Relaxed structures: RuIrO4

Films of RuIrO4 with (100) faces were cut to different thicknesses. Each has the bulk's composition, and bare surfaces. The in-plane lattice was held at the bulk's, and all atoms relaxed.

RuIrO4 (P-421m), relaxed in PBEsol (VASP):
{"group": "P-42_1m", "cell": {"a": 4.472, "c": 6.267}, "sites": [["Ir", "2c", 0, 0.5, 0.6258], ["O", "4e", 0.1911, 0.6911, 0.3729], ["O", "4e", 0.1935, 0.6935, 0.877], ["Ru", "2c", 0, 0.5, 0.1243]]}

RuIrO4 (P-421m), relaxed in LDA (SIESTA):
{"group": "P-42_1m", "cell": {"a": 4.427, "c": 6.234}, "sites": [["Ir", "2c", 0, 0.5, 0.6256], ["O", "4e", 0.1914, 0.6914, 0.3739], ["O", "4e", 0.1926, 0.6926, 0.8759], ["Ru", "2c", 0, 0.5, 0.1244]]}

The (100) surface of RuIrO4 (P-421m), 4.5 Å film, relaxed in r2SCAN (VASP):
12
Lattice="4.4931 0 0 0 6.2946 0 0 0 16.9631" pbc="T T F"
O 3.648 2.336 6.473
O 3.676 5.54 6.467
Ru 4.306 0.784 7.366
Ir 4.364 3.929 7.369
O 1.005 2.32 7.993
O 0.973 5.525 8.063
O 3.22 0.769 8.9
O 3.251 3.974 8.97
Ir 2.118 2.366 9.594
Ru 2.059 5.51 9.597
O 1.43 0.755 10.496
O 1.402 3.959 10.49

The (100) surface of RuIrO4 (P-421m), 4.5 Å film, relaxed in PBEsol (VASP):
12
Lattice="4.4718 0 0 0 6.2671 0 0 0 16.9631" pbc="T T F"
O 3.639 2.326 6.469
O 3.672 5.509 6.466
Ru 4.288 0.783 7.367
Ir 4.341 3.909 7.371
O 0.991 2.316 7.983
O 0.956 5.5 8.064
O 3.192 0.767 8.899
O 3.227 3.952 8.98
Ir 2.105 2.358 9.593
Ru 2.052 5.484 9.596
O 1.437 0.758 10.497
O 1.403 3.941 10.494

The (100) surface of RuIrO4 (P-421m), 4.5 Å film, relaxed in LDA (SIESTA):
12
Lattice="4.4267 0 0 0 6.2344 0 0 0 16.9631" pbc="T T F"
O 3.577 2.33 6.523
O 3.594 5.464 6.519
Ru 4.257 0.779 7.377
Ir 4.305 3.894 7.388
O 1.003 2.318 7.972
O 0.971 5.467 8.035
O 3.184 0.767 8.928
O 3.217 3.917 8.991
Ir 2.092 2.34 9.575
Ru 2.044 5.455 9.586
O 1.381 0.77 10.444
O 1.363 3.904 10.44

The (100) surface of RuIrO4 (P-421m), 6.7 Å film, relaxed in r2SCAN (VASP):
18
Lattice="4.4931 0 0 0 6.2946 0 0 0 19.1978" pbc="T T F"
O 3.792 2.333 6.425
O 3.812 5.542 6.426
Ru 4.417 0.786 7.336
Ir 4.48 3.934 7.339
O 0.981 2.333 8.089
O 0.964 5.528 8.144
O 3.192 0.776 8.781
O 3.198 3.946 8.816
Ir 2.247 2.351 9.599
Ru 2.247 5.515 9.599
O 1.301 0.776 10.417
O 1.295 3.946 10.381
O 3.512 2.333 11.109
O 3.53 5.528 11.054
Ru 0.076 0.786 11.862
Ir 0.013 3.934 11.859
O 0.701 2.333 12.773
O 0.681 5.542 12.771

The (100) surface of RuIrO4 (P-421m), 6.7 Å film, relaxed in PBEsol (VASP):
18
Lattice="4.4718 0 0 0 6.2671 0 0 0 19.1978" pbc="T T F"
O 3.82 2.324 6.421
O 3.831 5.512 6.422
Ru 4.413 0.782 7.336
Ir 0.003 3.917 7.338
O 1 2.328 8.08
O 0.981 5.503 8.126
O 3.193 0.77 8.794
O 3.196 3.931 8.842
Ir 2.236 2.342 9.599
Ru 2.236 5.49 9.599
O 1.279 0.77 10.404
O 1.276 3.931 10.356
O 3.472 2.328 11.118
O 3.491 5.503 11.071
Ru 0.058 0.782 11.862
Ir 4.468 3.917 11.86
O 0.651 2.324 12.777
O 0.64 5.512 12.776

The (100) surface of RuIrO4 (P-421m), 6.7 Å film, relaxed in LDA (SIESTA):
18
Lattice="4.4267 0 0 0 6.2344 0 0 0 19.1978" pbc="T T F"
O 3.742 2.33 6.482
O 3.748 5.465 6.478
Ru 4.373 0.777 7.361
Ir 4.424 3.898 7.369
O 0.991 2.323 8.094
O 0.973 5.468 8.126
O 3.172 0.773 8.829
O 3.181 3.903 8.869
Ir 2.213 2.33 9.599
Ru 2.213 5.461 9.599
O 1.246 3.903 10.329
O 1.255 0.773 10.369
O 3.436 2.323 11.103
O 3.454 5.468 11.072
Ru 0.054 0.777 11.837
Ir 0.003 3.898 11.829
O 0.685 2.33 12.716
O 0.679 5.465 12.72

The (100) surface of RuIrO4 (P-421m), 8.9 Å film, relaxed in r2SCAN (VASP):
24
Lattice="4.4931 0 0 0 6.2946 0 0 0 21.4326" pbc="T T F"
O 3.763 2.332 6.402
O 3.79 5.536 6.41
Ru 4.374 0.785 7.339
Ir 4.439 3.929 7.337
O 0.899 2.326 8.133
O 0.887 5.53 8.183
O 3.104 0.774 8.738
O 3.104 3.949 8.75
Ir 2.21 2.351 9.584
Ru 2.211 5.513 9.572
O 1.339 3.942 10.431
O 1.333 0.775 10.46
O 3.585 2.353 11.001
O 3.579 5.52 10.973
Ir 4.457 3.943 11.848
Ru 4.458 0.782 11.86
O 0.857 2.346 12.683
O 0.857 5.52 12.695
O 3.134 0.765 13.25
O 3.145 3.968 13.3
Ir 2.192 2.365 14.095
Ru 2.127 5.51 14.094
O 1.543 0.758 15.022
O 1.517 3.963 15.03

The (100) surface of RuIrO4 (P-421m), 8.9 Å film, relaxed in PBEsol (VASP):
24
Lattice="4.4718 0 0 0 6.2671 0 0 0 21.4326" pbc="T T F"
O 3.78 2.324 6.403
O 3.791 5.507 6.407
Ru 4.359 0.779 7.342
Ir 4.419 3.913 7.345
O 0.892 2.32 8.139
O 0.881 5.505 8.18
O 3.084 0.771 8.75
O 3.08 3.932 8.771
Ir 2.191 2.342 9.588
Ru 2.194 5.489 9.575
O 1.318 3.927 10.427
O 1.315 0.769 10.455
O 3.554 2.34 11.005
O 3.551 5.498 10.977
Ir 4.427 3.925 11.844
Ru 4.43 0.778 11.857
O 0.844 2.335 12.662
O 0.848 5.496 12.683
O 3.117 0.762 13.252
O 3.127 3.947 13.293
Ir 2.183 2.354 14.088
Ru 2.123 5.488 14.091
O 1.555 0.76 15.026
O 1.544 3.943 15.029

The (100) surface of RuIrO4 (P-421m), 8.9 Å film, relaxed in LDA (SIESTA):
24
Lattice="4.4267 0 0 0 6.2344 0 0 0 21.4326" pbc="T T F"
O 3.72 2.331 6.469
O 3.72 5.463 6.466
Ru 4.325 0.777 7.37
Ir 4.375 3.899 7.384
O 0.889 2.319 8.164
O 0.882 5.473 8.186
O 3.068 0.774 8.79
O 3.07 3.904 8.812
Ir 2.172 2.331 9.601
Ru 2.176 5.461 9.59
O 1.296 0.772 10.439
O 1.293 3.902 10.42
O 3.506 2.332 11.013
O 3.509 5.462 10.993
Ru 4.389 0.773 11.842
Ir 4.386 3.903 11.831
O 0.857 2.33 12.621
O 0.854 5.46 12.643
O 3.096 0.762 13.247
O 3.102 3.915 13.269
Ir 2.162 2.336 14.049
Ru 2.112 5.457 14.062
O 1.507 0.771 14.967
O 1.507 3.903 14.964
